Computed properties of ZrTiSi2 (Cmmm)

This crystal was derived from HfTiSi2 (Pmm2; itself made from TiSi by substitution) by replacing Hf by Zr.

The geometry is from PBE (Quantum ESPRESSO, 70 Ry cutoff) under symmetry constraints. Values from the machine-learned potential PET-OMAD-S follow a separate relaxation.

Computing times, on virtual CPUs of a shared server
Method | k-points | One run
PBE (Quantum ESPRESSO) | 13×13×5 | 1.8 min on 2 CPUs
LAK (VASP) | 13×13×5 | not given
PET-OMAD-S | n/a | under 1 s on 1 CPU
One run is the wall time to compute the 4-atom cell from scratch, at fixed geometry with those k-points, plus any analysis of its bands, orbitals and charges, which differs between methods.

A machine-learned potential finds that this structure, once disturbed, distorts and gains at least 310 meV per atom. The density of states is a broadened average over interpolated bands, and can be 20% or more from the value at the Fermi level itself. In a related crystal, the mean Fermi velocity still moved on a denser k-mesh. The Fermi velocity is from interpolated bands, which at times puts it 10 to 20% too low.

The crystal is orthorhombic, Cmmm (No. 65), with a = 3.785 Å, b = 4.544 Å, c = 7.636 Å. Its sites are Si 4l (0, 1/2, 0.265); Ti 2d (0, 0, 1/2); Zr 2a (0, 0, 0).

Property | Method and value
Formation energy (eV/atom) | PBE gives −0.512, PET-OMAD-S gives −0.595
Volume per atom (Å³) | PBE gives 16.42, PET-OMAD-S gives 15.87
Density of states at E_F (states/eV per atom) | PBE gives 0.56
Mean Fermi velocity (10⁵ m/s) | PBE gives 3.6

It has no band gap in PBE, and the states at the Fermi level are mainly Ti d and Zr d.

At 0 K, PET-OMAD-S finds it unstable, with imaginary vibration at the zone centre (down to 63i cm⁻¹).